Relaxed structures from a DFT study of C on Mg's site in MgO (Fm-3m); C relaxed off the site

They can include metastable forms, forms that only their symmetry keeps from distorting, and reference structures, such as a clean host or a free molecule. Many lattices were held, and may come from another functional.

A supercell with the defect (1 C, 31 Mg and 32 O atoms, charge +2), relaxed in r2SCAN:
64
Lattice="0 8.3859 0 -8.3859 0 0 0 0 8.3859" pbc="T T T"
O -6.206 0.007 0.004
O -4.168 2.063 -0.001
O -2.063 4.168 -0.001
O -0.008 6.205 0.004
O -1.677 0.09 0.086
O -0.09 1.677 0.086
C -0.545 0.545 0.541
O -0.09 0.09 1.673
Mg -8.383 6.205 2.031
Mg -6.205 8.383 2.031
O -4.168 0.004 2.059
O -6.319 2.079 2.075
Mg -4.198 2.108 2.104
O -2.062 2.063 2.058
Mg -6.272 4.198 2.083
O -4.187 4.187 2.079
Mg -2.108 4.198 2.104
O -0.003 4.168 2.059
O -6.31 6.31 2.071
Mg -4.198 6.273 2.082
O -2.078 6.32 2.074
Mg -8.351 2.23 2.226
Mg -2.23 8.352 2.226
O -6.313 0.002 4.12
O -0.002 6.313 4.12
O -2.063 0.003 4.164
Mg -6.272 2.087 4.194
O -4.187 2.083 4.183
Mg -2.108 2.108 4.194
O -0.003 2.063 4.164
Mg -8.373 4.224 4.22
O -6.298 4.184 4.18
Mg -4.202 4.202 4.198
O -2.082 4.187 4.183
Mg -6.292 6.292 4.183
O -4.184 6.298 4.18
Mg -2.087 6.272 4.194
Mg -4.224 8.373 4.22
Mg -8.356 8.356 4.278
O -0.008 0.007 6.202
Mg -8.383 2.034 6.201
Mg -2.035 8.383 6.201
O -4.124 0.002 6.31
O -6.31 2.075 6.306
Mg -4.198 2.086 6.268
O -2.079 2.078 6.315
O -0.002 4.123 6.31
Mg -6.292 4.186 6.288
O -4.184 4.184 6.294
Mg -2.087 4.198 6.268
O -6.292 6.291 6.287
Mg -4.187 6.292 6.288
O -2.075 6.31 6.306
Mg -8.377 6.358 6.355
Mg -6.36 8.376 6.356
Mg -2.23 2.23 8.348
Mg -6.205 2.034 8.38
O -6.313 4.124 8.384
Mg -4.224 4.224 8.369
Mg -8.357 4.281 8.353
Mg -2.035 6.205 8.379
O -4.124 6.313 8.384
Mg -6.359 6.358 8.373
Mg -4.282 8.357 8.353

A supercell with the defect (1 C, 107 Mg and 108 O atoms, charge +2), relaxed in r2SCAN:
216
Lattice="0 12.5789 0 -12.5789 0 0 0 0 12.5789" pbc="T T T"
O -10.352 0.008 0.006
O -8.359 2.11 0.004
O -4.194 2.061 0.006
O -10.531 4.137 0.007
O -6.284 4.191 0
O -2.061 4.194 0.006
O -8.388 6.276 -0.001
O -4.191 6.284 0
O -10.468 8.374 0.001
O -6.276 8.388 -0.001
O -2.11 8.359 0.004
O -0.008 10.352 0.006
O -8.374 10.468 0.001
O -4.137 10.532 0.007
O -1.676 0.09 0.09
O -0.091 1.676 0.09
C -0.547 0.547 0.546
O -0.091 0.09 1.675
Mg -12.574 10.379 2.026
Mg -10.379 12.574 2.026
O -8.359 0.005 2.109
O -4.194 0.007 2.06
O -10.525 2.081 2.08
Mg -8.362 2.102 2.1
O -6.282 2.096 2.095
Mg -4.223 2.111 2.11
O -2.06 2.06 2.059
Mg -10.46 4.206 2.091
O -8.391 4.186 2.092
Mg -6.295 4.201 2.099
O -4.181 4.182 2.085
Mg -2.111 4.224 2.11
O -0.008 4.194 2.06
Mg -12.574 6.31 2.11
O -10.485 6.279 2.089
Mg -8.382 6.293 2.096
O -6.287 6.287 2.094
Mg -4.2 6.295 2.099
O -2.096 6.282 2.095
Mg -10.472 8.381 2.084
O -8.387 8.387 2.095
Mg -6.293 8.382 2.096
O -4.185 8.391 2.092
Mg -2.102 8.362 2.1
O -0.005 8.359 2.109
O -10.514 10.514 2.087
Mg -8.381 10.472 2.084
O -6.279 10.485 2.089
Mg -4.206 10.46 2.091
O -2.081 10.525 2.08
Mg -6.31 12.574 2.11
Mg -12.546 2.24 2.239
Mg -2.24 12.546 2.239
O -10.531 0.009 4.136
O -0.009 10.531 4.136
O -6.284 0.001 4.19
O -2.062 0.007 4.193
Mg -10.46 2.092 4.204
O -8.391 2.093 4.184
Mg -6.295 2.1 4.2
O -4.181 2.086 4.181
Mg -2.111 2.111 4.223
O -0.007 2.062 4.193
Mg -12.574 4.229 4.229
O -10.497 4.181 4.179
Mg -8.385 4.197 4.196
O -6.287 4.189 4.188
Mg -4.2 4.2 4.199
O -2.086 4.182 4.181
Mg -10.476 6.294 4.193
O -8.389 6.286 4.188
Mg -6.292 6.292 4.196
O -4.189 6.287 4.188
Mg -2.1 6.296 4.2
O -0.001 6.284 4.19
Mg -12.573 8.379 4.192
O -10.489 8.392 4.181
Mg -8.387 8.387 4.192
O -6.286 8.388 4.188
Mg -4.197 8.385 4.196
O -2.093 8.391 4.184
Mg -10.484 10.484 4.175
O -8.392 10.488 4.18
Mg -6.294 10.476 4.193
O -4.18 10.497 4.179
Mg -2.092 10.46 4.205
Mg -8.379 12.573 4.192
Mg -4.229 12.574 4.229
Mg -12.567 12.566 4.355
O -8.388 0 6.275
O -4.191 0.001 6.283
Mg -12.574 2.111 6.31
O -10.485 2.09 6.278
Mg -8.382 2.097 6.292
O -6.287 2.095 6.286
Mg -4.201 2.1 6.294
O -2.096 2.096 6.281
Mg -10.476 4.194 6.293
O -8.389 4.189 6.285
Mg -6.292 4.197 6.291
O -4.189 4.189 6.286
Mg -2.1 4.201 6.295
O -0.001 4.191 6.283
Mg -12.574 6.297 6.295
O -10.484 6.286 6.284
Mg -8.385 6.291 6.29
O -6.288 6.288 6.287
Mg -4.197 6.292 6.291
O -2.095 6.287 6.286
Mg -10.477 8.387 6.288
O -8.386 8.386 6.283
Mg -6.291 8.385 6.29
O -4.189 8.388 6.285
Mg -2.097 8.382 6.292
O 0 8.388 6.275
Mg -12.573 10.461 6.307
O -10.49 10.489 6.271
Mg -8.387 10.477 6.288
O -6.286 10.484 6.284
Mg -4.194 10.476 6.293
O -2.09 10.485 6.278
O -12.577 12.577 6.316
Mg -10.461 12.573 6.307
Mg -6.296 12.574 6.295
Mg -2.11 12.574 6.31
O -10.468 0.002 8.373
O -6.276 0 8.387
O -2.111 0.005 8.358
Mg -10.473 2.085 8.38
O -8.387 2.096 8.386
Mg -6.293 2.097 8.381
O -4.186 2.093 8.39
Mg -2.102 2.102 8.362
O -0.005 2.11 8.358
Mg -12.573 4.194 8.378
O -10.489 4.182 8.391
Mg -8.387 4.193 8.386
O -6.287 4.189 8.387
Mg -4.197 4.197 8.384
O -2.093 4.185 8.39
Mg -10.477 6.289 8.385
O -8.386 6.284 8.385
Mg -6.291 6.291 8.384
O -4.189 6.286 8.387
Mg -2.097 6.293 8.381
O 0 6.276 8.387
Mg -12.571 8.393 8.392
O -10.481 8.383 8.381
Mg -8.386 8.386 8.385
O -6.284 8.386 8.385
Mg -4.193 8.387 8.386
O -2.096 8.387 8.386
Mg -10.483 10.483 8.394
O -8.383 10.481 8.381
Mg -6.289 10.477 8.385
O -4.182 10.488 8.391
Mg -2.085 10.472 8.38
O -0.003 10.468 8.373
Mg -12.556 12.556 8.358
Mg -8.393 12.571 8.392
Mg -4.194 12.573 8.377
O -0.008 0.007 10.352
Mg -12.574 2.027 10.379
Mg -2.028 12.574 10.379
O -8.374 0.002 10.467
O -4.137 0.008 10.53
O -10.514 2.088 10.513
Mg -8.381 2.085 10.471
O -6.279 2.09 10.483
Mg -4.206 2.092 10.459
O -2.082 2.081 10.525
O -0.009 4.137 10.531
Mg -10.484 4.176 10.483
O -8.392 4.182 10.487
Mg -6.294 4.194 10.474
O -4.18 4.18 10.495
Mg -2.092 4.206 10.459
Mg -12.573 6.308 10.46
O -10.489 6.272 10.488
Mg -8.387 6.289 10.475
O -6.286 6.285 10.483
Mg -4.194 6.294 10.474
O -2.09 6.279 10.483
Mg -10.483 8.395 10.482
O -8.383 8.383 10.479
Mg -6.289 8.387 10.475
O -4.182 8.392 10.487
Mg -2.085 8.381 10.471
O -0.003 8.374 10.467
Mg -12.566 10.528 10.527
O -10.483 10.483 10.482
Mg -8.395 10.483 10.482
O -6.272 10.489 10.488
Mg -4.176 10.484 10.483
O -2.089 10.514 10.513
Mg -10.528 12.566 10.527
Mg -6.308 12.573 10.46
Mg -2.24 2.24 12.545
Mg -10.379 2.028 12.573
Mg -6.31 2.111 12.573
Mg -8.379 4.194 12.572
Mg -4.229 4.229 12.573
Mg -12.566 4.357 12.565
O -12.577 6.317 12.576
Mg -10.461 6.308 12.572
Mg -6.296 6.296 12.573
Mg -2.111 6.31 12.573
Mg -12.556 8.358 12.555
Mg -8.393 8.393 12.57
Mg -4.194 8.379 12.572
Mg -2.028 10.379 12.573
Mg -10.528 10.528 12.565
Mg -6.308 10.461 12.572
Mg -8.358 12.556 12.555
O -6.317 12.577 12.576
Mg -4.356 12.567 12.565

A supercell with the defect (1 C, 31 Mg and 32 O atoms, charge +2), relaxed in HSE06 with r2SCAN's correction to the forces for the k-mesh:
64
Lattice="0 8.3936 0 -8.3936 0 0 0 0 8.3936" pbc="T T T"
O -6.21 0.006 0.003
O -0.007 6.209 0.003
O -1.673 0.095 0.09
O -0.094 1.672 0.09
C -0.552 0.552 0.548
O -0.095 0.095 1.669
Mg -8.391 6.209 2.032
Mg -6.209 8.391 2.032
O -4.173 0.003 2.06
O -6.326 2.08 2.076
Mg -4.202 2.11 2.105
O -2.065 2.065 2.06
Mg -6.277 4.202 2.084
O -4.191 4.191 2.08
Mg -2.11 4.202 2.105
O -0.003 4.173 2.061
O -6.316 6.316 2.072
Mg -4.202 6.278 2.084
O -2.08 6.326 2.076
Mg -8.359 2.236 2.232
Mg -2.236 8.359 2.232
O -6.319 0.001 4.122
O -0.001 6.319 4.122
O -2.064 0.003 4.169
Mg -6.278 2.088 4.198
O -4.191 2.084 4.187
Mg -2.11 2.11 4.198
O -0.003 2.064 4.169
Mg -8.38 4.23 4.225
O -6.303 4.188 4.184
Mg -4.205 4.205 4.201
O -2.084 4.191 4.187
Mg -6.297 6.297 4.187
O -4.188 6.303 4.184
Mg -2.088 6.278 4.198
Mg -4.23 8.38 4.226
Mg -8.363 8.363 4.284
O -0.007 0.006 6.206
Mg -8.391 2.034 6.205
Mg -2.035 8.391 6.205
O -4.126 0.001 6.315
O -6.316 2.075 6.312
Mg -4.202 2.088 6.273
O -2.08 2.08 6.321
O -0.002 4.125 6.315
Mg -6.298 4.19 6.294
O -4.188 4.188 6.299
Mg -2.088 4.202 6.273
O -6.297 6.296 6.293
Mg -4.19 6.297 6.294
O -2.076 6.316 6.312
Mg -8.384 6.365 6.363
Mg -6.366 8.384 6.363
Mg -6.209 2.034 8.388
O -4.173 2.064 8.392
Mg -2.236 2.236 8.354
O -6.319 4.125 8.391
Mg -4.23 4.23 8.376
O -2.065 4.173 8.392
Mg -8.363 4.287 8.359
Mg -2.035 6.209 8.388
O -4.126 6.319 8.391
Mg -6.366 6.365 8.381
Mg -4.287 8.363 8.359

A supercell with the defect (1 C, 31 Mg and 32 O atoms, charge +2), relaxed in PBEsol with r2SCAN's correction to the forces for the k-mesh:
64
Lattice="0 8.4158 0 -8.4158 0 0 0 0 8.4158" pbc="T T T"
O -6.231 0.007 0.004
O -4.185 2.07 -0.001
O -2.07 4.184 -0.001
O -0.008 6.23 0.005
O -1.677 0.086 0.081
O -0.085 1.677 0.081
C -0.544 0.544 0.54
O -0.085 0.086 1.673
Mg -8.414 6.23 2.039
Mg -6.23 8.414 2.039
O -4.185 0.004 2.066
O -6.343 2.087 2.082
Mg -4.213 2.115 2.11
O -2.066 2.066 2.062
Mg -6.295 4.213 2.091
O -4.202 4.202 2.086
Mg -2.115 4.213 2.111
O -0.004 4.185 2.066
O -6.333 6.333 2.08
Mg -4.214 6.295 2.091
O -2.087 6.343 2.083
Mg -8.382 2.238 2.235
Mg -2.239 8.382 2.235
O -6.336 0.002 4.135
O -0.002 6.336 4.135
O -2.07 0.004 4.18
Mg -6.295 2.095 4.21
O -4.202 2.09 4.197
Mg -2.115 2.115 4.209
O -0.004 2.07 4.18
Mg -8.403 4.24 4.235
O -6.32 4.199 4.195
Mg -4.216 4.216 4.212
O -2.09 4.202 4.197
Mg -6.314 6.314 4.199
O -4.199 6.32 4.195
Mg -2.095 6.295 4.21
Mg -4.24 8.403 4.236
Mg -8.387 8.386 4.294
O -0.007 0.007 6.227
Mg -8.414 2.041 6.226
Mg -2.042 8.414 6.226
O -4.139 0.002 6.332
O -6.333 2.083 6.329
Mg -4.214 2.095 6.29
O -2.087 2.086 6.338
O -0.002 4.138 6.332
Mg -6.314 4.202 6.311
O -4.199 4.199 6.316
Mg -2.095 4.213 6.291
O -6.313 6.313 6.31
Mg -4.202 6.314 6.311
O -2.083 6.333 6.329
Mg -8.407 6.381 6.38
Mg -6.383 8.407 6.38
Mg -6.23 2.041 8.41
Mg -2.239 2.238 8.377
O -6.336 4.138 8.414
Mg -4.24 4.24 8.399
Mg -8.387 4.297 8.383
Mg -2.042 6.23 8.411
O -4.138 6.336 8.414
Mg -6.382 6.381 8.404
Mg -4.297 8.387 8.382
